Relaxed structures: V2GeO4F2

Biaxial strain was applied to V2GeO4F2 in the (100) plane. Positive strain is tensile. The atoms and the rest of the lattice relaxed, so that the only stress is the imposed one.

V2GeO4F2 (Pnma), spin-polarized, relaxed in r2SCAN:
{"group": "Pnma", "cell": {"a": 9.423, "b": 8.702, "c": 4.954}, "sites": [["F", "8d", 0.2453, 0.5646, 0.4096], ["Ge", "4c", 0.0606, 0.75, 0.8946], ["O", "4c", 0.0231, 0.25, 0.7866], ["O", "4c", 0.2462, 0.75, 0.9396], ["O", "8d", 0.0077, 0.5867, 0.7135], ["V", "8d", 0.1307, 0.0883, 0.5969]]}

V2GeO4F2 (Pnma), spin-polarized, relaxed in PBEsol:
{"group": "Pnma", "cell": {"a": 9.365, "b": 8.678, "c": 4.966}, "sites": [["F", "8d", 0.247, 0.5636, 0.4052], ["Ge", "4c", 0.0606, 0.75, 0.8983], ["O", "4c", 0.0217, 0.25, 0.7806], ["O", "4c", 0.2492, 0.75, 0.9392], ["O", "8d", 0.0073, 0.5852, 0.7147], ["V", "8d", 0.13, 0.0869, 0.593]]}

V2GeO4F2 (Pnma), -2% biaxial strain in the (100) plane, spin-polarized, relaxed in r2SCAN:
{"group": "Pnma", "cell": {"a": 9.548, "b": 8.686, "c": 4.825}, "sites": [["F", "8d", 0.2433, 0.5671, 0.4086], ["Ge", "4c", 0.064, 0.75, 0.8962], ["O", "4c", 0.0224, 0.25, 0.7811], ["O", "4c", 0.2472, 0.75, 0.9331], ["O", "8d", 0.0087, 0.5854, 0.7181], ["V", "8d", 0.1304, 0.0883, 0.5939]]}

V2GeO4F2 (Pnma), -2% biaxial strain in the (100) plane, spin-polarized, relaxed in PBEsol:
{"group": "Pnma", "cell": {"a": 9.528, "b": 8.506, "c": 4.866}, "sites": [["F", "8d", 0.2446, 0.5688, 0.4035], ["Ge", "4c", 0.0627, 0.75, 0.9019], ["O", "4c", 0.0203, 0.25, 0.7732], ["O", "4c", 0.2483, 0.75, 0.9281], ["O", "8d", 0.0065, 0.5825, 0.7202], ["V", "8d", 0.1306, 0.0873, 0.5892]]}

V2GeO4F2 (Pnma), -1% biaxial strain in the (100) plane, spin-polarized, relaxed in r2SCAN:
{"group": "Pnma", "cell": {"a": 9.469, "b": 8.775, "c": 4.875}, "sites": [["F", "8d", 0.244, 0.5646, 0.4091], ["Ge", "4c", 0.0631, 0.75, 0.8936], ["O", "4c", 0.023, 0.25, 0.7855], ["O", "4c", 0.2479, 0.75, 0.937], ["O", "8d", 0.0091, 0.5866, 0.715], ["V", "8d", 0.1301, 0.0885, 0.5962]]}

V2GeO4F2 (Pnma), -1% biaxial strain in the (100) plane, spin-polarized, relaxed in PBEsol:
{"group": "Pnma", "cell": {"a": 9.446, "b": 8.593, "c": 4.916}, "sites": [["F", "8d", 0.2458, 0.5661, 0.4047], ["Ge", "4c", 0.0616, 0.75, 0.8997], ["O", "4c", 0.0208, 0.25, 0.777], ["O", "4c", 0.2489, 0.75, 0.9334], ["O", "8d", 0.0069, 0.5839, 0.7173], ["V", "8d", 0.1303, 0.0873, 0.5914]]}

V2GeO4F2 (Pnma), +1% biaxial strain in the (100) plane, spin-polarized, relaxed in r2SCAN:
{"group": "Pnma", "cell": {"a": 9.248, "b": 8.952, "c": 4.973}, "sites": [["F", "8d", 0.2496, 0.5636, 0.4091], ["Ge", "4c", 0.0616, 0.75, 0.897], ["O", "4c", 0.0225, 0.25, 0.787], ["O", "4c", 0.2481, 0.25, 0.4489], ["O", "8d", 0.0079, 0.5891, 0.7167], ["V", "8d", 0.1288, 0.0834, 0.5963]]}

V2GeO4F2 (Pnma), +1% biaxial strain in the (100) plane, spin-polarized, relaxed in PBEsol:
{"group": "Pnma", "cell": {"a": 9.284, "b": 8.767, "c": 5.015}, "sites": [["F", "8d", 0.248, 0.5606, 0.4049], ["Ge", "4c", 0.0597, 0.75, 0.8966], ["O", "4c", 0.0232, 0.25, 0.7849], ["O", "4c", 0.2498, 0.75, 0.9451], ["O", "8d", 0.0077, 0.5869, 0.712], ["V", "8d", 0.1295, 0.0864, 0.5947]]}

V2GeO4F2 (Pnma), +2% biaxial strain in the (100) plane, spin-polarized, relaxed in r2SCAN:
{"group": "Pnma", "cell": {"a": 9.17, "b": 9.041, "c": 5.022}, "sites": [["F", "8d", 0.2494, 0.5614, 0.4066], ["Ge", "4c", 0.0602, 0.75, 0.895], ["O", "4c", 0.0244, 0.25, 0.7914], ["O", "4c", 0.2482, 0.25, 0.4523], ["O", "8d", 0.0079, 0.5905, 0.7137], ["V", "8d", 0.1286, 0.0837, 0.5969]]}

V2GeO4F2 (Pnma), +2% biaxial strain in the (100) plane, spin-polarized, relaxed in PBEsol:
{"group": "Pnma", "cell": {"a": 9.199, "b": 8.854, "c": 5.065}, "sites": [["F", "8d", 0.2488, 0.558, 0.4037], ["Ge", "4c", 0.0585, 0.75, 0.8955], ["O", "4c", 0.025, 0.25, 0.7885], ["O", "4c", 0.2499, 0.25, 0.4505], ["O", "8d", 0.008, 0.5883, 0.7096], ["V", "8d", 0.1291, 0.0859, 0.5958]]}

V2GeO4F2 (Pnma), +2% biaxial strain in the (100) plane, other dimensions held, spin-polarized, relaxed in r2SCAN:
{"group": "Pnma", "cell": {"a": 9.329, "b": 9.041, "c": 5.022}, "sites": [["F", "8d", 0.2485, 0.5593, 0.4025], ["Ge", "4c", 0.062, 0.75, 0.8958], ["O", "4c", 0.0259, 0.25, 0.7938], ["O", "4c", 0.2489, 0.25, 0.4539], ["O", "8d", 0.0097, 0.591, 0.7121], ["V", "8d", 0.1287, 0.0836, 0.596]]}

V2GeO4F2 (Pnma), +2% biaxial strain in the (100) plane, other dimensions held, spin-polarized, relaxed in PBEsol:
{"group": "Pnma", "cell": {"a": 9.366, "b": 8.854, "c": 5.065}, "sites": [["F", "8d", 0.2471, 0.5557, 0.3977], ["Ge", "4c", 0.0603, 0.75, 0.896], ["O", "4c", 0.0275, 0.25, 0.7918], ["O", "4c", 0.249, 0.75, 0.9528], ["O", "8d", 0.0099, 0.589, 0.7071], ["V", "8d", 0.1291, 0.0862, 0.5944]]}
